Relaxed structures: Ba5Sr4Mg

Films of Ba5Sr4Mg were cut with (110) or (101) faces. Each has the bulk's composition, and bare surfaces. Indices refer to the conventional cell of the ordered crystal (P4/mmm). The in-plane lattice was held at the bulk's, and all atoms relaxed.

The (110) surface of Ba5Sr4Mg (P4/mmm), 12.3 Å film, relaxed in r2SCAN:
40
Lattice="29.2428 0 0 0 6.3009 0 0 0 22.2063" pbc="T T F"
Ba 0 3.15 6.217
Ba 6.211 3.15 6.32
Ba 23.032 3.15 6.32
Ba 12.47 3.15 6.383
Ba 16.773 3.15 6.383
Sr 3.102 0 6.468
Sr 26.141 0 6.468
Sr 9.317 0 6.593
Mg 14.621 0 6.622
Sr 19.926 0 6.593
Mg 14.621 3.15 9.325
Ba 0 0 9.506
Sr 3.048 3.15 9.475
Sr 9.318 3.15 9.537
Sr 19.925 3.15 9.537
Sr 26.195 3.15 9.475
Ba 6.15 0 9.553
Ba 12.544 0 9.584
Ba 16.699 0 9.584
Ba 23.093 0 9.553
Ba 12.544 3.15 12.622
Ba 16.699 3.15 12.622
Sr 3.048 0 12.731
Sr 9.318 0 12.67
Sr 19.925 0 12.67
Sr 26.195 0 12.731
Ba 0 3.15 12.7
Ba 6.15 3.15 12.653
Ba 23.093 3.15 12.653
Mg 14.621 0 12.881
Sr 9.317 3.15 15.613
Mg 14.621 3.15 15.584
Sr 19.926 3.15 15.613
Sr 3.102 3.15 15.739
Sr 26.141 3.15 15.739
Ba 12.47 0 15.824
Ba 16.773 0 15.824
Ba 6.211 0 15.886
Ba 23.032 0 15.886
Ba 0 0 15.989

The (110) surface of Ba5Sr4Mg (P4/mmm), 12.3 Å film, relaxed in PBEsol:
40
Lattice="27.9625 0 0 0 6.1375 0 0 0 22.2063" pbc="T T F"
Ba 0 3.069 6.337
Ba 5.892 3.069 6.446
Ba 22.07 3.069 6.446
Ba 11.867 3.069 6.477
Ba 16.095 3.069 6.477
Sr 2.946 0 6.564
Sr 25.016 0 6.564
Sr 8.855 0 6.677
Sr 19.108 0 6.677
Mg 13.981 0 6.755
Mg 13.981 3.069 9.363
Ba 0 0 9.544
Sr 2.89 3.069 9.515
Sr 25.072 3.069 9.515
Ba 5.841 0 9.596
Ba 11.926 0 9.623
Ba 16.036 0 9.623
Ba 22.122 0 9.596
Sr 8.858 3.069 9.563
Sr 19.104 3.069 9.563
Sr 8.858 0 12.644
Sr 19.104 0 12.644
Ba 5.841 3.069 12.61
Ba 11.926 3.069 12.583
Ba 16.036 3.069 12.583
Ba 22.122 3.069 12.61
Sr 2.89 0 12.692
Sr 25.072 0 12.692
Ba 0 3.069 12.662
Mg 13.981 0 12.843
Sr 8.855 3.069 15.53
Mg 13.981 3.069 15.451
Sr 19.108 3.069 15.53
Sr 2.946 3.069 15.642
Sr 25.016 3.069 15.642
Ba 11.867 0 15.73
Ba 16.095 0 15.73
Ba 5.892 0 15.76
Ba 22.07 0 15.76
Ba 0 0 15.869

The (101) surface of Ba5Sr4Mg (P4/mmm), 12.9 Å film, relaxed in r2SCAN:
30
Lattice="29.5801 0 0 0 4.4554 0 0 0 25.2426" pbc="T T F"
Ba 15.087 0 6.016
Ba 22.823 0 6.8
Sr 3.946 2.228 7.265
Sr 8.944 2.228 7.504
Sr 18.839 2.228 8.035
Mg 12.896 2.228 8.101
Ba 29.553 0 8.365
Sr 25.637 2.228 9.642
Ba 6.205 0 10.139
Ba 15.22 0 10.129
Ba 11.132 0 10.546
Ba 21.869 0 10.812
Sr 2.435 2.228 11.332
Sr 18.349 2.228 12.236
Ba 28.189 0 12.621
Mg 13.399 2.228 12.621
Sr 8.448 2.228 13.006
Sr 24.362 2.228 13.911
Ba 4.928 0 14.431
Ba 15.665 0 14.696
Ba 11.577 0 15.114
Ba 20.592 0 15.104
Sr 1.16 2.228 15.6
Ba 26.825 0 16.878
Mg 13.901 2.228 17.142
Sr 7.958 2.228 17.207
Sr 17.853 2.228 17.739
Sr 22.851 2.228 17.978
Ba 3.974 0 18.443
Ba 11.71 0 19.226
